Relaxed structures: HfZr3Ta2N6

One point defect at a time was put into HfZr3Ta2N6: Zr vacancy (site 1 of 3); Hf-on-Ta antisite (site 1 of 2); Zr-on-Ta antisite (site 2 of 2). The perfect cell has 36 atoms. Its lattice was held, and the atoms relaxed.

A neutral Zr vacancy (site 1 of 3) in HfZr3Ta2N6 (Cm), 36-atom cell, relaxed in r2SCAN:
35
Lattice="-6.1212 4.6405 0.0805 6.1212 4.6405 -0.0805 2.5128 0 -7.2765" pbc="T T T"
Zr 4.559 6.12 -6.256
Zr -1.562 4.708 -6.176
N 0.104 3.094 -6.071
N 6.289 4.706 -6.129
N 0.168 6.122 -6.049
Ta 1.736 1.58 -5.894
Ta 1.736 4.607 -5.894
Ta 1.638 7.734 -5.891
N 3.662 7.734 -4.952
N 3.67 4.687 -4.881
N -2.451 6.141 -4.8
Zr 5.703 4.648 -3.96
Zr -0.418 6.18 -3.879
Zr -0.385 3.094 -3.817
N 1.241 1.535 -3.669
N 1.241 4.652 -3.669
N 1.216 7.734 -3.694
Zr 2.899 3.094 -3.524
Zr 2.862 6.202 -3.452
Zr -3.259 4.625 -3.371
N -1.201 1.524 -2.302
N -1.201 4.663 -2.302
N -1.201 7.734 -2.332
Hf 0.869 1.616 -1.404
Hf 0.869 4.572 -1.404
Hf 0.825 7.734 -1.419
N 2.506 3.094 -1.26
N 2.48 6.166 -1.2
N -3.641 4.662 -1.119
Ta 4.078 4.611 -0.993
Ta -2.049 3.094 -0.948
Ta -2.044 6.217 -0.912
N -0.093 3.094 -0.051
N 6.098 4.651 -0.087
N -0.023 6.177 -0.006

A neutral Zr vacancy (site 1 of 3) in HfZr3Ta2N6 (Cm), 36-atom cell, relaxed in PBEsol:
35
Lattice="-6.0753 4.616 0.0716 6.0753 4.616 -0.0716 2.484 0 -7.2278" pbc="T T T"
Zr 4.516 6.092 -6.219
Zr -1.559 4.679 -6.148
N 6.232 4.675 -6.084
N 0.098 3.077 -6.03
N 0.157 6.095 -6.012
Ta 1.716 1.567 -5.849
Ta 1.716 4.587 -5.849
Ta 1.621 7.693 -5.844
N 3.63 7.693 -4.911
N 3.635 4.659 -4.848
N -2.441 6.112 -4.777
Zr 5.652 4.617 -3.926
Zr -0.423 6.154 -3.854
Zr -0.387 3.077 -3.793
N 1.205 7.693 -3.667
N 1.227 1.529 -3.647
N 1.227 4.625 -3.647
Zr 2.876 3.077 -3.493
Zr -3.239 4.602 -3.356
Zr 2.836 6.169 -3.427
N -1.199 1.518 -2.294
N -1.199 4.637 -2.294
N -1.201 7.693 -2.319
Hf 0.861 1.602 -1.389
Hf 0.861 4.553 -1.389
Hf 0.818 7.693 -1.407
N 2.49 3.077 -1.248
N 2.466 6.137 -1.195
N -3.609 4.634 -1.124
Ta 4.044 4.59 -0.989
Ta -2.037 3.077 -0.95
Ta -2.031 6.181 -0.917
N 6.047 4.625 -0.072
N -0.091 3.077 -0.041
N -0.028 6.146 0

A neutral Hf-on-Ta antisite (site 1 of 2) in HfZr3Ta2N6 (Cm), 36-atom cell, relaxed in r2SCAN:
36
Lattice="-6.1212 4.6405 0.0805 6.1212 4.6405 -0.0805 2.5128 0 -7.2765" pbc="T T T"
N 8.618 4.641 -7.337
Zr 4.551 3.094 -6.299
Zr 4.551 6.187 -6.299
Zr -1.582 4.641 -6.213
N 0.117 3.098 -6.054
N 6.241 4.641 -6.099
N 0.117 6.183 -6.054
Ta 1.689 1.55 -5.869
Ta 1.679 4.641 -5.882
Ta 1.689 7.731 -5.869
N 3.667 1.547 -4.918
N 3.662 4.641 -4.928
N 3.667 7.734 -4.918
Zr 5.716 4.641 -3.881
Zr -0.393 3.094 -3.806
Zr -0.393 6.187 -3.806
N 1.242 1.542 -3.682
N 1.246 4.641 -3.692
N 1.242 7.739 -3.682
Zr 2.875 3.083 -3.481
Zr 2.875 6.198 -3.481
Zr -3.239 4.641 -3.392
N -1.206 1.584 -2.325
N -1.202 4.641 -2.304
N -1.206 7.697 -2.325
Hf 0.84 1.546 -1.431
Hf 0.866 4.641 -1.441
Hf 0.84 7.735 -1.431
N 2.485 3.059 -1.232
N 2.485 6.222 -1.232
N -3.621 4.641 -1.142
Hf 4.098 4.641 -1.027
Ta -2.024 3.112 -0.94
Ta -2.024 6.169 -0.94
N -0.035 3.102 -0.004
N -0.035 6.179 -0.004

A neutral Hf-on-Ta antisite (site 1 of 2) in HfZr3Ta2N6 (Cm), 36-atom cell, relaxed in PBEsol:
36
Lattice="-6.0753 4.616 0.0716 6.0753 4.616 -0.0716 2.484 0 -7.2278" pbc="T T T"
N 8.543 4.616 -7.274
Zr 4.509 3.077 -6.254
Zr 4.509 6.155 -6.254
Zr -1.574 4.616 -6.177
N 6.184 4.616 -6.051
N 0.109 3.08 -6.017
N 0.109 6.152 -6.017
Ta 1.669 1.541 -5.826
Ta 1.66 4.616 -5.837
Ta 1.669 7.691 -5.826
N 3.635 1.538 -4.881
N 3.631 4.616 -4.889
N 3.635 7.694 -4.881
Zr -0.396 3.079 -3.786
Zr 5.667 4.616 -3.848
Zr -0.396 6.153 -3.786
N 1.227 1.534 -3.657
N 1.232 4.616 -3.665
N 1.227 7.698 -3.657
Zr 2.85 3.067 -3.453
Zr 2.85 6.165 -3.453
Zr -3.22 4.616 -3.375
N -1.203 1.575 -2.318
N -1.199 4.616 -2.298
N -1.203 7.657 -2.318
Hf 0.83 1.537 -1.419
Hf 0.855 4.616 -1.428
Hf 0.83 7.695 -1.419
N 2.465 3.044 -1.223
N 2.465 6.188 -1.223
N -3.594 4.616 -1.143
Hf 4.064 4.616 -1.019
Ta -2.012 3.092 -0.944
Ta -2.012 6.14 -0.944
N -0.036 3.085 0
N -0.036 6.147 0

A neutral Zr-on-Ta antisite (site 2 of 2) in HfZr3Ta2N6 (Cm), 36-atom cell, relaxed in r2SCAN:
36
Lattice="-6.1212 4.6405 0.0805 6.1212 4.6405 -0.0805 2.5128 0 -7.2765" pbc="T T T"
Zr 4.551 3.094 -6.295
Zr 4.524 6.191 -6.287
Zr -1.597 4.637 -6.207
N 6.208 4.692 -6.151
N 0.104 3.094 -6.063
N 0.087 6.136 -6.071
Ta 1.679 1.57 -5.894
Ta 1.679 4.618 -5.894
Zr 1.682 7.734 -5.877
N 3.665 1.554 -4.918
N 3.665 4.633 -4.918
N 3.705 7.734 -4.871
Zr 5.735 4.637 -3.892
Zr -0.387 3.094 -3.806
Zr -0.386 6.19 -3.811
N 1.246 1.547 -3.69
N 1.246 4.64 -3.69
N 1.248 7.734 -3.623
Zr 2.877 3.094 -3.47
Zr 2.888 6.185 -3.456
Zr -3.233 4.643 -3.375
N -1.201 1.55 -2.308
N -1.201 4.637 -2.308
N -1.209 7.734 -2.308
Hf 0.856 1.549 -1.441
Hf 0.856 4.639 -1.441
Hf 0.839 7.734 -1.426
N 2.509 3.094 -1.22
N 2.504 6.198 -1.213
N -3.617 4.63 -1.133
Ta 4.092 4.661 -1.028
Ta -2.015 3.094 -0.942
Ta -2.029 6.167 -0.948
N -0.038 0.05 -0.038
N -0.034 3.094 -0.013
N -0.038 6.137 -0.038

A neutral Zr-on-Ta antisite (site 2 of 2) in HfZr3Ta2N6 (Cm), 36-atom cell, relaxed in PBEsol:
36
Lattice="-6.0753 4.616 0.0716 6.0753 4.616 -0.0716 2.484 0 -7.2278" pbc="T T T"
Zr 4.509 3.077 -6.251
Zr -1.591 4.612 -6.173
Zr 4.485 6.159 -6.244
N 6.153 4.664 -6.102
N 0.096 3.077 -6.024
N 0.078 6.107 -6.03
Ta 1.66 1.557 -5.848
Ta 1.66 4.598 -5.848
Zr 1.661 7.693 -5.833
N 3.632 1.545 -4.881
N 3.632 4.61 -4.881
N 3.672 7.693 -4.837
Zr 5.684 4.614 -3.86
Zr -0.389 3.077 -3.784
Zr -0.391 6.157 -3.789
N 1.232 1.538 -3.666
N 1.232 4.616 -3.666
N 1.231 7.693 -3.601
Zr 2.852 3.077 -3.445
Zr -3.215 4.617 -3.36
Zr 2.861 6.154 -3.432
N -1.198 1.542 -2.3
N -1.198 4.612 -2.3
N -1.207 7.693 -2.299
Hf 0.848 1.542 -1.428
Hf 0.848 4.613 -1.428
Hf 0.83 7.693 -1.412
N 2.492 3.077 -1.212
N 2.486 6.164 -1.206
N -3.59 4.607 -1.134
Ta 4.06 4.634 -1.02
Ta -2.004 3.077 -0.945
Ta -2.015 6.137 -0.948
N -0.038 0.047 -0.032
N -0.035 3.077 -0.009
N -0.038 6.107 -0.032
